Relaxed structures: CuTe

In a sheet of CuTe, every Cu atom was replaced by Mn or Zn. Each began in the structure of CuTe, and the atoms and the in-plane lattice relaxed within its symmetry.

A sheet of CuTe, relaxed in PBEsol (GPAW):
4
Lattice="3.9625 0 0 0 3.1825 0 0 0 16.8948" pbc="T T F"
Te 1.981 1.591 6.539
Cu 0 1.591 8.185
Cu 1.981 0 8.71
Te 0 0 10.355

A sheet of MnTe, spin-polarized, relaxed in PBEsol (GPAW):
4
Lattice="3.6512 0 0 0 3.6512 0 0 0 17.1452" pbc="T T F"
Te 1.826 1.826 6.818
Mn 1.826 0 8.573
Mn 0 1.826 8.573
Te 0 0 10.327

A sheet of ZnTe, relaxed in PBEsol (GPAW):
4
Lattice="4.1855 0 0 0 4.1854 0 0 0 16.966" pbc="T T F"
Te 2.093 2.093 6.809
Zn 2.093 0 8.483
Zn 0 2.093 8.483
Te 0 0 10.157

A sheet of ZnTe, relaxed in PBE (VASP):
4
Lattice="4.2915 0 0 0 4.2911 0 0 0 16.966" pbc="T T F"
Te 2.146 2.146 6.799
Zn 2.146 0 8.483
Zn 0 2.146 8.483
Te 0 0 10.167

A sheet of MnTe, held on the lattice of CuTe, spin-polarized, relaxed in PBEsol (GPAW):
4
Lattice="3.9624 0 0 0 3.1809 0 0 0 16.8948" pbc="T T F"
Te 1.981 1.59 6.643
Mn 0 1.59 8.315
Mn 1.981 0 8.58
Te 0 0 10.252
